SrY2Te4 (Cmcm)

The starting structure is a calculated one from the Alexandria database (agm003453000).

How was it computed?
We optimised the atoms and lattice with plane-wave HSE06 in VASP, keeping the symmetry. For comparison we relaxed it with r2SCAN (VASP) and the machine-learned potential PET-OMat-S.

Computing times, on virtual CPUs of a shared Intel Xeon server
Method | k-points | One run
HSE06 (VASP) | 3×3×1 | 7.1 min on 16 CPUs
r2SCAN (VASP) | 6×6×2 | 3.3 min on 12 CPUs
HSE12 (VASP) | 3×3×1 | 4.5 min on 16 CPUs
PET-OMat-S | n/a | under 1 s on 1 CPU
One run is the wall time to compute the 14-atom cell from scratch, at fixed geometry with those k-points, plus any analysis of its bands, orbitals and charges, which differs between methods. Semilocal runs correct the energies, forces and stresses of HSE06 (VASP) for a coarse k-mesh, and a single run's time leaves them out.

Spin-orbit coupling is left out of the properties listed below, though the crystal holds Te. The HSE06 k-mesh is coarse, which can put its gap about 0.1 eV off.

Where are the atoms?
The crystal is orthorhombic (Cmcm). Its primitive cell in extended XYZ format, in Å:
14
Lattice="2.2034 -7.2164 0 2.2034 7.2164 0 0 0 15.1644" pbc="T T T"
Sr 2.203 -5.587 3.791
Sr 2.203 5.587 11.373
Y 2.203 -1.94 1.031
Y 2.203 1.94 14.133
Y 2.203 1.94 8.613
Y 2.203 -1.94 6.551
Te 0 0 0
Te 0 0 7.582
Te 2.203 -0.772 3.791
Te 2.203 0.772 11.373
Te 2.203 -3.284 9.337
Te 2.203 3.284 5.828
Te 2.203 3.284 1.754
Te 2.203 -3.284 13.41

What does the calculation predict?
Property | HSE06 | r2SCAN | PET-OMat-S
Band gap (eV) | 1.13 | 0.84 | n/a
Formation energy (eV/atom) | −1.751 | −1.790 | −1.511
Volume per atom (Å³) | 34.45 | 34.78 | 34.96
Bulk modulus (GPa) | n/a | n/a | 38
Harmonic-mean electron mass (m_e) | n/a | 0.471 | n/a
Harmonic-mean hole mass (m_e) | n/a | 0.44 | n/a

In HSE06 the gap is indirect; the valence edge is mainly Te p. PBEsol in the program VASP disagrees on the band gap, giving 0.28 eV. Local-orbital PBEsol in the program GPAW disagrees on the band gap, giving 0.36 eV.

What is known of its stability?
At 0 K, PET-OMat-S finds a vibration that is very soft or unstable.